Relaxed structures: CoInSn

In CoInSn, a fraction x of the In atoms was replaced by Pb. Every composition used one cell of 12 atoms with 4 of these sites, and the atoms and the lattice relaxed.

CoInSn (P4/mbm), relaxed in r2SCAN:
{"group": "P4/mbm", "cell": {"a": 6.306, "c": 5.567}, "sites": [["Co", "4e", 0, 0, 0.2631], ["In", "4g", 0.2221, 0.7221, 0], ["Sn", "4h", 0.1602, 0.3398, 0.5]]}

CoInSn (P4/mbm), relaxed in PBEsol:
{"group": "P4/mbm", "cell": {"a": 6.277, "c": 5.446}, "sites": [["Co", "4e", 0, 0, 0.2608], ["In", "4g", 0.1953, 0.6953, 0], ["Sn", "4h", 0.1618, 0.3382, 0.5]]}

CoInSn (P4/mbm), relaxed in r2SCAN+rVV10:
{"group": "P4/mbm", "cell": {"a": 6.28, "c": 5.526}, "sites": [["Co", "4e", 0, 0, 0.2626], ["In", "4g", 0.2171, 0.7171, 0], ["Sn", "4h", 0.1603, 0.3397, 0.5]]}

Co4In3Sn4Pb (Amm2), relaxed in PBEsol:
{"group": "Amm2", "cell": {"a": 5.438, "b": 8.95, "c": 8.909}, "sites": [["Co", "8f", 0.2614, 0.2482, 0.7481], ["In", "2a", 0, 0, 0.687], ["In", "4d", 0, 0.1823, 0.0013], ["Pb", "2a", 0, 0, 0.3286], ["Sn", "2b", 0.5, 0, 0.1579], ["Sn", "2b", 0.5, 0, 0.8337], ["Sn", "4e", 0.5, 0.1641, 0.4989]]}

Co4In3Sn4Pb (Amm2), relaxed in r2SCAN+rVV10:
{"group": "Amm2", "cell": {"a": 5.467, "b": 8.963, "c": 8.91}, "sites": [["Co", "8f", 0.2625, 0.248, 0.7481], ["In", "2a", 0, 0, 0.6915], ["In", "4d", 0, 0.1877, 0.0015], ["Pb", "2a", 0, 0, 0.3244], ["Sn", "2b", 0.5, 0, 0.157], ["Sn", "2b", 0.5, 0, 0.8339], ["Sn", "4e", 0.5, 0.1634, 0.4989]]}

Co2InSn2Pb (Cmmm), relaxed in PBEsol:
{"group": "Cmmm", "cell": {"a": 8.972, "b": 8.98, "c": 5.458}, "sites": [["Co", "8m", 0.25, 0.25, 0.2621], ["In", "4g", 0.1742, 0, 0], ["Pb", "4i", 0, 0.3251, 0], ["Sn", "4h", 0.1659, 0.5, 0.5], ["Sn", "4j", 0, 0.1611, 0.5]]}

Co2InSn2Pb (Cmmm), relaxed in r2SCAN+rVV10:
{"group": "Cmmm", "cell": {"a": 8.984, "b": 8.991, "c": 5.476}, "sites": [["Co", "8m", 0.25, 0.25, 0.2628], ["In", "4g", 0.1763, 0, 0], ["Pb", "4i", 0, 0.3229, 0], ["Sn", "4h", 0.1659, 0.5, 0.5], ["Sn", "4j", 0, 0.1608, 0.5]]}

Co4InSn4Pb3 (Amm2), relaxed in PBEsol:
{"group": "Amm2", "cell": {"a": 5.492, "b": 9.045, "c": 9.001}, "sites": [["Co", "8f", 0.2632, 0.2481, 0.7519], ["In", "2a", 0, 0, 0.8218], ["Pb", "2a", 0, 0, 0.1628], ["Pb", "4d", 0, 0.1714, 0.499], ["Sn", "2b", 0.5, 0, 0.3378], ["Sn", "2b", 0.5, 0, 0.6695], ["Sn", "4e", 0.5, 0.1632, 0.0011]]}

Co4InSn4Pb3 (Amm2), relaxed in r2SCAN+rVV10:
{"group": "Amm2", "cell": {"a": 5.506, "b": 9.06, "c": 9.01}, "sites": [["Co", "8f", 0.2635, 0.2484, 0.7521], ["In", "2a", 0, 0, 0.8205], ["Pb", "2a", 0, 0, 0.1631], ["Pb", "4d", 0, 0.1723, 0.4989], ["Sn", "2b", 0.5, 0, 0.338], ["Sn", "2b", 0.5, 0, 0.6701], ["Sn", "4e", 0.5, 0.1632, 0.0011]]}

CoSnPb (P4/mbm), relaxed in r2SCAN:
{"group": "P4/mbm", "cell": {"a": 6.451, "c": 5.598}, "sites": [["Co", "4e", 0, 0, 0.2676], ["Pb", "4g", 0.1731, 0.6731, 0], ["Sn", "4h", 0.1645, 0.3355, 0.5]]}

CoSnPb (P4/mbm), relaxed in PBEsol:
{"group": "P4/mbm", "cell": {"a": 6.406, "c": 5.554}, "sites": [["Co", "4e", 0, 0, 0.266], ["Pb", "4g", 0.1718, 0.6718, 0], ["Sn", "4h", 0.1644, 0.3356, 0.5]]}

CoSnPb (P4/mbm), relaxed in r2SCAN+rVV10:
{"group": "P4/mbm", "cell": {"a": 6.42, "c": 5.561}, "sites": [["Co", "4e", 0, 0, 0.266], ["Pb", "4g", 0.1723, 0.6723, 0], ["Sn", "4h", 0.1645, 0.3355, 0.5]]}
